Computed properties of Li3H3I2ClBr3 (Cm)

This crystal was modelled from LiHClBr (Cm) by replacing 66.7% of the Cl by I in an ordered pattern.

We optimised the atoms and lattice with plane-wave r2SCAN in our DFT code, keeping the symmetry. We then ran the hybrid HSE06 (our DFT code) on the result. For comparison we relaxed it with PBEsol (our DFT code).

Computing times, on virtual CPUs of a shared AMD EPYC server
Method | k-points | One run
r2SCAN (our DFT code) | 4×4×4 | 76 s on 1 CPU
PBEsol (our DFT code) | 4×4×4 | 36 s on 1 CPU
HSE06 (our DFT code) | 3×3×3 | 68 s on 1 CPU
HSE06+BSE (VASP) | 4×4×4 | not given
One run is the wall time to compute the 12-atom cell from scratch, at fixed geometry with those k-points, plus any analysis of its bands, orbitals and charges, which differs between methods. The time of a method with +BSE in its name includes its semilocal bands and screening, but not the run whose gap it borrows.

Spin-orbit coupling is left out of the properties listed below, though the crystal holds I. The formation energy's elemental references include the Br2 molecule and the I2 molecule.

The crystal is monoclinic (Cm). Its primitive cell in POSCAR format:
Li3H3I2ClBr3
1.0
-3.5508 0 6.8042
3.7244 0 6.579
-3.6376 6.381 0.1126
H Li I Cl Br
3 3 2 1 3
Direct
0.6746 0.758 0.0156
0.0479 0.4608 0.3333
0.3568 0.0757 0.6511
0.008 0.0229 0.0038
0.3372 0.6588 0.3333
0.6785 0.3524 0.6628
0.9251 0.6853 0.9958
0.5876 0.0228 0.6708
0.2466 0.3786 0.3333
0.3839 0.7193 0.0056
0.7252 0.3972 0.3333
0.0561 0.047 0.6611

Band gap (eV): r2SCAN gives 4.37, HSE06 gives 5.07, PBEsol gives 3.70
Formation energy (eV/atom): r2SCAN gives −1.014, PBEsol gives −0.942
Volume per atom (Å³): r2SCAN gives 25.90, PBEsol gives 24.48
Mean static permittivity: r2SCAN gives 5.0, PBEsol gives 6.2

In r2SCAN the gap is indirect; the valence edge is mainly I p; the conduction edge is mainly H s and I p. Local-orbital LDA in the program SIESTA disagrees on the volume per atom, giving 21.59 Å³. Excitons were added by the Bethe-Salpeter equation (HSE06+BSE, in VASP), on PBEsol bands moved rigidly to the gap of HSE06. A supercell's folded zone can make an indirect gap and its exciton count as direct. In tests, such excitons' binding energies lay up to 35% above those of published calculations. The ions are held still. In a polar crystal their screening weakens the real binding, at times severalfold if it is well under 1 eV. The equation's k-mesh and limited bands can put its refractive index 5% off, or 10% near the absorption edge. HSE06's gap is often 1 to 3 eV too narrow in a wide-gap crystal, and about 1 eV in a thin film, which puts the excitons too low by as much, and an index up to 15% too high. In HSE06+BSE, the lowest direct exciton's binding energy is 1.46 eV, the lowest bright exciton's energy is 4.01 eV and the mean refractive index at 589 nm is 1.94. The binding energy counts from the smallest direct gap, and that exciton is dark or weak.

At 0 K, r2SCAN finds no imaginary vibration at the zone centre. Its r2SCAN energy of mixing from LiHClBr and LiHIBr in the Cm structure is +3 meV/atom.